Relaxed structures: Mg2Si

In Mg2Si, every Mg atom was replaced by Be, Zn or Cd. Each began in the structure of Mg2Si, and the atoms and the lattice relaxed within its symmetry.

Mg2Si (Fm-3m), relaxed in LAK (VASP):
{"group": "Fm-3m", "cell": {"a": 6.314}, "sites": [["Mg", "8c", 0.25, 0.25, 0.25], ["Si", "4a", 0, 0, 0]]}

Mg2Si (Fm-3m), relaxed in TM (VASP):
{"group": "Fm-3m", "cell": {"a": 6.286}, "sites": [["Mg", "8c", 0.25, 0.25, 0.25], ["Si", "4a", 0, 0, 0]]}

Be2Si (Fm-3m), unstable to distortion according to a learned potential, relaxed in r2SCAN (VASP):
{"group": "Fm-3m", "cell": {"a": 5.285}, "sites": [["Be", "8c", 0.25, 0.25, 0.25], ["Si", "4a", 0, 0, 0]]}

Be2Si (Fm-3m), unstable to distortion according to a learned potential, relaxed in PBEsol (GPAW):
{"group": "Fm-3m", "cell": {"a": 5.275}, "sites": [["Be", "8c", 0.25, 0.25, 0.25], ["Si", "4a", 0, 0, 0]]}

Be2Si (Fm-3m), unstable to distortion according to a learned potential, relaxed in LAK (VASP):
{"group": "Fm-3m", "cell": {"a": 5.283}, "sites": [["Be", "8c", 0.25, 0.25, 0.25], ["Si", "4a", 0, 0, 0]]}

Be2Si (Fm-3m), unstable to distortion according to a learned potential, relaxed in TM (VASP):
{"group": "Fm-3m", "cell": {"a": 5.235}, "sites": [["Be", "8c", 0.25, 0.25, 0.25], ["Si", "4a", 0, 0, 0]]}

Be2Si (Fm-3m), unstable to distortion according to a learned potential, relaxed in HSE06 (VASP):
{"group": "Fm-3m", "cell": {"a": 5.272}, "sites": [["Be", "8c", 0.25, 0.25, 0.25], ["Si", "4a", 0, 0, 0]]}

Zn2Si (Fm-3m), relaxed in LAK (VASP):
{"group": "Fm-3m", "cell": {"a": 5.916}, "sites": [["Si", "4a", 0, 0, 0], ["Zn", "8c", 0.25, 0.25, 0.25]]}

Zn2Si (Fm-3m), relaxed in TM (VASP):
{"group": "Fm-3m", "cell": {"a": 5.768}, "sites": [["Si", "4a", 0, 0, 0], ["Zn", "8c", 0.25, 0.25, 0.25]]}

Cd2Si (Fm-3m), relaxed in LAK (VASP):
{"group": "Fm-3m", "cell": {"a": 6.547}, "sites": [["Cd", "8c", 0.25, 0.25, 0.25], ["Si", "4a", 0, 0, 0]]}

Cd2Si (Fm-3m), relaxed in TM (VASP):
{"group": "Fm-3m", "cell": {"a": 6.345}, "sites": [["Cd", "8c", 0.25, 0.25, 0.25], ["Si", "4a", 0, 0, 0]]}

Cd2Si (Fm-3m), relaxed in HSE06 (VASP):
{"group": "Fm-3m", "cell": {"a": 6.439}, "sites": [["Cd", "8c", 0.25, 0.25, 0.25], ["Si", "4a", 0, 0, 0]]}
